Crystal record: VSiC2 (P63mc)

VSiC2 was built from HfSiC2 (P63mc; itself made from SiC by substitution) by replacing Hf by V.

How was it computed?
Structure relaxed by PBEsol in a DFT program. Relaxed separately: the machine-learned potential PET-OMAD-S and r2SCAN.

Computing times, on virtual CPUs of a shared Intel Xeon (Granite Rapids) server
Method | k-points | One run
PBEsol | 13×13×4 | 43 s on 1 CPU
r2SCAN | 13×13×4 | 27 s on 1 CPU
PET-OMAD-S | n/a | 1.3 s on 1 CPU
One run is the wall time to compute the 8-atom cell from scratch, at fixed geometry with those k-points, plus any analysis of its bands, orbitals and charges, which differs between methods.

The density of states is a broadened average over interpolated bands, and can be 20% or more from the value at the Fermi level itself. The formation energy's elemental references include diamond-cubic C.

What does the calculation predict?
Property | PBEsol | PET-OMAD-S | r2SCAN
Formation energy (eV/atom) | 0.104 | 0.076 | −0.021
Volume per atom (Å³) | 10.86 | 10.86 | 10.96
Bulk modulus (GPa) | 211 | 205 | n/a
Density of states at E_F (states/eV per atom) | 0.53 | n/a | 0.50
Shear modulus (GPa) | 100 | 99 | n/a
Highest phonon at Γ (cm⁻¹) | 769 | 758 | 772

It has no band gap in PBEsol, and the states at the Fermi level are mainly V d.

What is known of its stability?
At 0 K, PBEsol finds no imaginary vibration at the zone centre. In PBEsol it is unstable against its elements.

Where are the atoms?
The crystal is hexagonal (P63mc). Its primitive cell in POSCAR format:
VSiC2
1.0
3.0984 0 0
-1.5492 2.6833 0
0 0 10.4462
C Si V
4 2 2
Direct
0.6667 0.3333 0.7554
0.3333 0.6667 0.2554
0 0 0.4935
0 0 0.9935
0.6667 0.3333 0.9406
0.3333 0.6667 0.4406
0 0 0.6865
0 0 0.1865